Relaxed structures: PtAgCuIn

In PtAgCuIn, every Pt atom was replaced by Ni, Ru, Rh or Ir. Each began in the structure of PtAgCuIn, and the atoms and the lattice relaxed within its symmetry.

PtAgCuIn (Pmmm), relaxed in AM05 (VASP):
{"group": "Pmmm", "cell": {"a": 3.91, "b": 3.927, "c": 4.087}, "sites": [["Ag", "1g", 0, 0.5, 0.5], ["Cu", "1d", 0.5, 0, 0.5], ["In", "1a", 0, 0, 0], ["Pt", "1f", 0.5, 0.5, 0]]}

PtAgCuIn (Pmmm), relaxed in vdW-DF-cx (SIESTA):
{"group": "Pmmm", "cell": {"a": 3.904, "b": 3.96, "c": 4.137}, "sites": [["Ag", "1g", 0, 0.5, 0.5], ["Cu", "1d", 0.5, 0, 0.5], ["In", "1a", 0, 0, 0], ["Pt", "1f", 0.5, 0.5, 0]]}

NiAgCuIn (Pmmm), unstable to distortion according to a learned potential, relaxed in AM05 (VASP):
{"group": "Pmmm", "cell": {"a": 3.489, "b": 4.01, "c": 4.142}, "sites": [["Ag", "1g", 0, 0.5, 0.5], ["Cu", "1d", 0.5, 0, 0.5], ["In", "1a", 0, 0, 0], ["Ni", "1f", 0.5, 0.5, 0]]}

NiAgCuIn (Pmmm), unstable to distortion according to a learned potential, relaxed in vdW-DF-cx (SIESTA):
{"group": "Pmmm", "cell": {"a": 3.393, "b": 4.097, "c": 4.229}, "sites": [["Ag", "1g", 0, 0.5, 0.5], ["Cu", "1d", 0.5, 0, 0.5], ["In", "1a", 0, 0, 0], ["Ni", "1f", 0.5, 0.5, 0]]}

RuAgCuIn (Pmmm), relaxed in AM05 (VASP):
{"group": "Pmmm", "cell": {"a": 3.715, "b": 3.951, "c": 4.151}, "sites": [["Ag", "1d", 0.5, 0, 0.5], ["Cu", "1g", 0, 0.5, 0.5], ["In", "1a", 0, 0, 0], ["Ru", "1f", 0.5, 0.5, 0]]}

RuAgCuIn (Pmmm), relaxed in vdW-DF-cx (SIESTA):
{"group": "Pmmm", "cell": {"a": 3.797, "b": 3.929, "c": 4.167}, "sites": [["Ag", "1d", 0.5, 0, 0.5], ["Cu", "1g", 0, 0.5, 0.5], ["In", "1a", 0, 0, 0], ["Ru", "1f", 0.5, 0.5, 0]]}

RhAgCuIn (Pmmm), relaxed in AM05 (VASP):
{"group": "Pmmm", "cell": {"a": 3.814, "b": 3.842, "c": 4.154}, "sites": [["Ag", "1d", 0.5, 0, 0.5], ["Cu", "1g", 0, 0.5, 0.5], ["In", "1a", 0, 0, 0], ["Rh", "1f", 0.5, 0.5, 0]]}

RhAgCuIn (Pmmm), relaxed in vdW-DF-cx (SIESTA):
{"group": "Pmmm", "cell": {"a": 3.846, "b": 3.852, "c": 4.183}, "sites": [["Ag", "1g", 0, 0.5, 0.5], ["Cu", "1d", 0.5, 0, 0.5], ["In", "1a", 0, 0, 0], ["Rh", "1f", 0.5, 0.5, 0]]}

IrAgCuIn (Pmmm), relaxed in AM05 (VASP):
{"group": "Pmmm", "cell": {"a": 3.816, "b": 3.908, "c": 4.109}, "sites": [["Ag", "1d", 0.5, 0, 0.5], ["Cu", "1g", 0, 0.5, 0.5], ["In", "1a", 0, 0, 0], ["Ir", "1f", 0.5, 0.5, 0]]}

IrAgCuIn (Pmmm), relaxed in vdW-DF-cx (SIESTA):
{"group": "Pmmm", "cell": {"a": 3.842, "b": 3.926, "c": 4.135}, "sites": [["Ag", "1d", 0.5, 0, 0.5], ["Cu", "1g", 0, 0.5, 0.5], ["In", "1a", 0, 0, 0], ["Ir", "1f", 0.5, 0.5, 0]]}

NiAgCuIn (Pmmm), held on the lattice of PtAgCuIn, spin-polarized, relaxed in PBEsol (GPAW):
{"group": "Pmmm", "cell": {"a": 3.909, "b": 3.933, "c": 4.095}, "sites": [["Ag", "1g", 0, 0.5, 0.5], ["Cu", "1d", 0.5, 0, 0.5], ["In", "1a", 0, 0, 0], ["Ni", "1f", 0.5, 0.5, 0]]}

NiAgCuIn (Pmmm), held on the lattice of PtAgCuIn, spin-polarized, relaxed in AM05 (VASP):
{"group": "Pmmm", "cell": {"a": 3.909, "b": 3.927, "c": 4.087}, "sites": [["Ag", "1g", 0, 0.5, 0.5], ["Cu", "1d", 0.5, 0, 0.5], ["In", "1a", 0, 0, 0], ["Ni", "1f", 0.5, 0.5, 0]]}

NiAgCuIn (Pmmm), held on the lattice of PtAgCuIn, spin-polarized, relaxed in vdW-DF-cx (SIESTA):
{"group": "Pmmm", "cell": {"a": 3.905, "b": 3.96, "c": 4.137}, "sites": [["Ag", "1g", 0, 0.5, 0.5], ["Cu", "1d", 0.5, 0, 0.5], ["In", "1a", 0, 0, 0], ["Ni", "1f", 0.5, 0.5, 0]]}
